Zr2MoNb2N5 (R3m)

Zr2MoNb2N5 was modelled from Zr2TaNb2N5 (R3m; itself made from NbN by substitution) by replacing Ta by Mo.

Method
Structure relaxed by PBEsol in the program VASP. Relaxed separately: the machine-learned potential PET-OMAD-S.

Computing times, on virtual CPUs of a shared server
Method | k-points | One run
PBEsol (VASP) | 11×11×11 | 2.8 min on 8 CPUs
r2SCAN+rVV10 (VASP) | 11×11×11 | 6.9 min on 8 CPUs
PET-OMAD-S | n/a | under 1 s on 1 CPU
One run is the wall time to compute the 10-atom cell from scratch, at fixed geometry with those k-points, plus any analysis of its bands, orbitals and charges, which differs between methods.

A machine-learned potential finds that this structure, once disturbed, distorts and gains at least 36 meV per atom. The density of states is a broadened average over interpolated bands, and can be 20% or more from the value at the Fermi level itself. In a related crystal, the density of states at E_F still moved on a denser k-mesh.

Structure
The crystal is trigonal (R3m). Its primitive cell in JSON:
{"lattice_angstrom": [[-1.5722, 2.7232, 0.0], [1.5722, 2.7232, 0.0], [0.0, -1.8155, -12.6706]], "species": ["N", "N", "N", "N", "N", "Zr", "Zr", "Nb", "Nb", "Mo"], "fractional": [[0.0006, 0.0006, 0.0017], [0.6026, 0.6026, 0.8077], [0.1995, 0.1995, 0.5985], [0.7994, 0.7994, 0.3981], [0.3973, 0.3973, 0.192], [0.9011, 0.9011, 0.7034], [0.0985, 0.0985, 0.2955], [0.3013, 0.3013, 0.9038], [0.4995, 0.4995, 0.4984], [0.7003, 0.7003, 0.101]]}

Properties
Method | Formation energy (eV/atom) | Volume per atom (Å³) | Density of states at E_F (states/eV per atom)
PBEsol | −1.330 | 10.85 | 0.47
PET-OMAD-S | −1.303 | 10.84 | n/a

It has no band gap in PBEsol, and the states at the Fermi level are mainly Mo d and Nb d.

Stability
At 0 K, PET-OMAD-S finds it unstable against strain.